Computed properties of TiW6 (R-3m)

The starting structure is that of W (Im-3m), with 1/7 of the W replaced by Ti in one ordered arrangement.

Method
r2SCAN: meta-GGA DFT (our DFT code), gave the structure
HSE06: hybrid DFT (our DFT code), relaxed for itself

Computing times, on virtual CPUs of a shared AMD EPYC server
Method | k-points | One run
r2SCAN (our DFT code) | 9×9×9 | 65 s on 1 CPU
r2SCAN+D3(BJ)-ATM (our DFT code) | 9×9×9 | 40 s on 1 CPU
HSE06 (our DFT code) | 7×7×7 | 33 s on 6 CPUs
HSE12s (our DFT code) | 7×7×7 | 38 s on 6 CPUs
One run is the wall time to compute the 7-atom cell from scratch, at fixed geometry with those k-points, plus any analysis of its bands, orbitals and charges, which differs between methods.

The resistivity is only the part that phonons cause in a perfect, ordered crystal, by the Boltzmann equation with harmonic phonons and no thermal expansion. In tests, half of 74 compounds measured 1.1 to 2 times r2SCAN's value, or 1.2 to 2.1 times PBEsol's, in part from their defects. A quarter measured more, carbides often several times as much, and a few about a third less than was computed. Spin-orbit coupling is left out, and can matter with W: in tests with Ta, W, Re, Ir and Pt, leaving it out put the resistivity 4 to 36% low. The mean over directions is the inverse of the mean conductivity, and is near a polycrystal's value. HSE06 tends to make a metal's bands too wide and its moments too large, so a GGA is often nearer to measurement.

Structure
The crystal is trigonal (R-3m). Its primitive cell in POSCAR format:
TiW6
1.0
2.2343 3.8699 0
-2.2343 3.8699 0
0 -2.58 6.406
Ti W
1 6
Direct
0 0 0
0.4272 0.4272 0.2817
0.1441 0.1441 0.4324
0.8559 0.8559 0.5676
0.5728 0.5728 0.7183
0.2847 0.2847 0.8541
0.7153 0.7153 0.1459

Stability
At 0 K, r2SCAN finds no imaginary vibration in a supercell of 448 atoms.

Properties
Formation energy (eV/atom): r2SCAN gives −0.074, HSE06 gives −0.058
Volume per atom (Å³): r2SCAN gives 15.83, HSE06 gives 15.75
Resistivity from phonons at 300 K (mean over directions), in μΩ cm: r2SCAN gives 5.64
Bulk modulus (GPa): HSE06 gives 293

It has no band gap in r2SCAN, and the states at the Fermi level are mainly W d. It has none in HSE06 or HSE12s either. VdW-DF2 in the program VASP disagrees on the volume per atom, giving 16.98 Å³. The tight-binding model GFN1-xTB has no result, as it failed a test of convergence.